Relaxed structures: Ga6AlP6As

Hydrostatic pressure was applied to Ga6AlP6As. The atoms and the lattice relaxed at each pressure.

Ga6AlP6As (R3m), relaxed in PBEsol (VASP):
{"group": "R3m", "cell": {"a": 3.87, "c": 66.342}, "sites": [["Al", "3a", 0, 0, 0.2861], ["As", "3a", 0, 0, 0.8215], ["Ga", "3a", 0, 0, 0.0001], ["Ga", "3a", 0, 0, 0.1415], ["Ga", "3a", 0, 0, 0.4278], ["Ga", "3a", 0, 0, 0.5721], ["Ga", "3a", 0, 0, 0.714], ["Ga", "3a", 0, 0, 0.8583], ["P", "3a", 0, 0, 0.1061], ["P", "3a", 0, 0, 0.2505], ["P", "3a", 0, 0, 0.3923], ["P", "3a", 0, 0, 0.5366], ["P", "3a", 0, 0, 0.6785], ["P", "3a", 0, 0, 0.9645]]}

Ga6AlP6As (R3m), at 1 GPa, relaxed in HSE06 (VASP):
{"group": "R3m", "cell": {"a": 3.87, "c": 66.362}, "sites": [["Al", "3a", 0, 0, 0.7139], ["As", "3a", 0, 0, 0.1785], ["Ga", "3a", 0, 0, 0.1417], ["Ga", "3a", 0, 0, 0.2861], ["Ga", "3a", 0, 0, 0.4278], ["Ga", "3a", 0, 0, 0.5722], ["Ga", "3a", 0, 0, 0.8583], ["Ga", "3a", 0, 0, 0], ["P", "3a", 0, 0, 0.0356], ["P", "3a", 0, 0, 0.3216], ["P", "3a", 0, 0, 0.4634], ["P", "3a", 0, 0, 0.6077], ["P", "3a", 0, 0, 0.7494], ["P", "3a", 0, 0, 0.8938]]}

Ga6AlP6As (R3m), at 1 GPa, relaxed in PBEsol (VASP):
{"group": "R3m", "cell": {"a": 3.855, "c": 66.086}, "sites": [["Al", "3a", 0, 0, 0.7139], ["As", "3a", 0, 0, 0.1785], ["Ga", "3a", 0, 0, 0.1417], ["Ga", "3a", 0, 0, 0.286], ["Ga", "3a", 0, 0, 0.4279], ["Ga", "3a", 0, 0, 0.5722], ["Ga", "3a", 0, 0, 0.8585], ["Ga", "3a", 0, 0, 0.9999], ["P", "3a", 0, 0, 0.0354], ["P", "3a", 0, 0, 0.3215], ["P", "3a", 0, 0, 0.4634], ["P", "3a", 0, 0, 0.6077], ["P", "3a", 0, 0, 0.7495], ["P", "3a", 0, 0, 0.8939]]}

Ga6AlP6As (R3m), at 1 GPa, relaxed in r2SCAN (VASP):
{"group": "R3m", "cell": {"a": 3.863, "c": 66.233}, "sites": [["Al", "3a", 0, 0, 0.2861], ["As", "3a", 0, 0, 0.8215], ["Ga", "3a", 0, 0, 0.0001], ["Ga", "3a", 0, 0, 0.1416], ["Ga", "3a", 0, 0, 0.4278], ["Ga", "3a", 0, 0, 0.5721], ["Ga", "3a", 0, 0, 0.714], ["Ga", "3a", 0, 0, 0.8583], ["P", "3a", 0, 0, 0.1062], ["P", "3a", 0, 0, 0.2505], ["P", "3a", 0, 0, 0.3923], ["P", "3a", 0, 0, 0.5366], ["P", "3a", 0, 0, 0.6785], ["P", "3a", 0, 0, 0.9645]]}

Ga6AlP6As (R3m), at 2 GPa, relaxed in HSE06 (VASP):
{"group": "R3m", "cell": {"a": 3.854, "c": 66.084}, "sites": [["Al", "3a", 0, 0, 0.2861], ["As", "3a", 0, 0, 0.8215], ["Ga", "3a", 0, 0, 0], ["Ga", "3a", 0, 0, 0.1416], ["Ga", "3a", 0, 0, 0.4278], ["Ga", "3a", 0, 0, 0.5721], ["Ga", "3a", 0, 0, 0.7139], ["Ga", "3a", 0, 0, 0.8583], ["P", "3a", 0, 0, 0.1062], ["P", "3a", 0, 0, 0.2505], ["P", "3a", 0, 0, 0.3923], ["P", "3a", 0, 0, 0.5366], ["P", "3a", 0, 0, 0.6784], ["P", "3a", 0, 0, 0.9644]]}

Ga6AlP6As (R3m), at 2 GPa, relaxed in PBEsol (VASP):
{"group": "R3m", "cell": {"a": 3.841, "c": 65.84}, "sites": [["Al", "3a", 0, 0, 0.7139], ["As", "3a", 0, 0, 0.1785], ["Ga", "3a", 0, 0, 0.1417], ["Ga", "3a", 0, 0, 0.286], ["Ga", "3a", 0, 0, 0.4279], ["Ga", "3a", 0, 0, 0.5722], ["Ga", "3a", 0, 0, 0.8585], ["Ga", "3a", 0, 0, 0.9998], ["P", "3a", 0, 0, 0.0354], ["P", "3a", 0, 0, 0.3215], ["P", "3a", 0, 0, 0.4634], ["P", "3a", 0, 0, 0.6077], ["P", "3a", 0, 0, 0.7495], ["P", "3a", 0, 0, 0.8939]]}

Ga6AlP6As (R3m), at 3 GPa, relaxed in HSE06 (VASP):
{"group": "R3m", "cell": {"a": 3.841, "c": 65.864}, "sites": [["Al", "3a", 0, 0, 0.7139], ["As", "3a", 0, 0, 0.1785], ["Ga", "3a", 0, 0, 0.1417], ["Ga", "3a", 0, 0, 0.2861], ["Ga", "3a", 0, 0, 0.4279], ["Ga", "3a", 0, 0, 0.5722], ["Ga", "3a", 0, 0, 0.8584], ["Ga", "3a", 0, 0, 0], ["P", "3a", 0, 0, 0.0356], ["P", "3a", 0, 0, 0.3216], ["P", "3a", 0, 0, 0.4634], ["P", "3a", 0, 0, 0.6077], ["P", "3a", 0, 0, 0.7495], ["P", "3a", 0, 0, 0.8938]]}

Ga6AlP6As (R3m), at 3 GPa, relaxed in PBEsol (VASP):
{"group": "R3m", "cell": {"a": 3.827, "c": 65.608}, "sites": [["Al", "3a", 0, 0, 0.7139], ["As", "3a", 0, 0, 0.1785], ["Ga", "3a", 0, 0, 0.1417], ["Ga", "3a", 0, 0, 0.286], ["Ga", "3a", 0, 0, 0.4279], ["Ga", "3a", 0, 0, 0.5722], ["Ga", "3a", 0, 0, 0.8585], ["Ga", "3a", 0, 0, 0.9998], ["P", "3a", 0, 0, 0.0354], ["P", "3a", 0, 0, 0.3215], ["P", "3a", 0, 0, 0.4634], ["P", "3a", 0, 0, 0.6077], ["P", "3a", 0, 0, 0.7496], ["P", "3a", 0, 0, 0.8939]]}

Ga6AlP6As (R3m), at 3 GPa, relaxed in r2SCAN (VASP):
{"group": "R3m", "cell": {"a": 3.836, "c": 65.76}, "sites": [["Al", "3a", 0, 0, 0.2861], ["As", "3a", 0, 0, 0.8215], ["Ga", "3a", 0, 0, 0.0001], ["Ga", "3a", 0, 0, 0.1416], ["Ga", "3a", 0, 0, 0.4278], ["Ga", "3a", 0, 0, 0.5721], ["Ga", "3a", 0, 0, 0.714], ["Ga", "3a", 0, 0, 0.8583], ["P", "3a", 0, 0, 0.1062], ["P", "3a", 0, 0, 0.2505], ["P", "3a", 0, 0, 0.3923], ["P", "3a", 0, 0, 0.5366], ["P", "3a", 0, 0, 0.6785], ["P", "3a", 0, 0, 0.9645]]}

Ga6AlP6As (R3m), at 4 GPa, relaxed in HSE06 (VASP):
{"group": "R3m", "cell": {"a": 3.831, "c": 65.697}, "sites": [["Al", "3a", 0, 0, 0.7139], ["As", "3a", 0, 0, 0.1785], ["Ga", "3a", 0, 0, 0.1417], ["Ga", "3a", 0, 0, 0.286], ["Ga", "3a", 0, 0, 0.4279], ["Ga", "3a", 0, 0, 0.5722], ["Ga", "3a", 0, 0, 0.8584], ["Ga", "3a", 0, 0, 0.9999], ["P", "3a", 0, 0, 0.0356], ["P", "3a", 0, 0, 0.3216], ["P", "3a", 0, 0, 0.4634], ["P", "3a", 0, 0, 0.6077], ["P", "3a", 0, 0, 0.7495], ["P", "3a", 0, 0, 0.8938]]}

Ga6AlP6As (R3m), at 4 GPa, relaxed in PBEsol (VASP):
{"group": "R3m", "cell": {"a": 3.814, "c": 65.385}, "sites": [["Al", "3a", 0, 0, 0.2861], ["As", "3a", 0, 0, 0.8215], ["Ga", "3a", 0, 0, 0.0002], ["Ga", "3a", 0, 0, 0.1415], ["Ga", "3a", 0, 0, 0.4278], ["Ga", "3a", 0, 0, 0.5721], ["Ga", "3a", 0, 0, 0.714], ["Ga", "3a", 0, 0, 0.8583], ["P", "3a", 0, 0, 0.1061], ["P", "3a", 0, 0, 0.2504], ["P", "3a", 0, 0, 0.3923], ["P", "3a", 0, 0, 0.5366], ["P", "3a", 0, 0, 0.6785], ["P", "3a", 0, 0, 0.9646]]}

Ga6AlP6As (R3m), at 4 GPa, relaxed in r2SCAN (VASP):
{"group": "R3m", "cell": {"a": 3.823, "c": 65.543}, "sites": [["Al", "3a", 0, 0, 0.7139], ["As", "3a", 0, 0, 0.1785], ["Ga", "3a", 0, 0, 0.1417], ["Ga", "3a", 0, 0, 0.286], ["Ga", "3a", 0, 0, 0.4279], ["Ga", "3a", 0, 0, 0.5722], ["Ga", "3a", 0, 0, 0.8584], ["Ga", "3a", 0, 0, 0.9999], ["P", "3a", 0, 0, 0.0355], ["P", "3a", 0, 0, 0.3215], ["P", "3a", 0, 0, 0.4634], ["P", "3a", 0, 0, 0.6077], ["P", "3a", 0, 0, 0.7495], ["P", "3a", 0, 0, 0.8938]]}
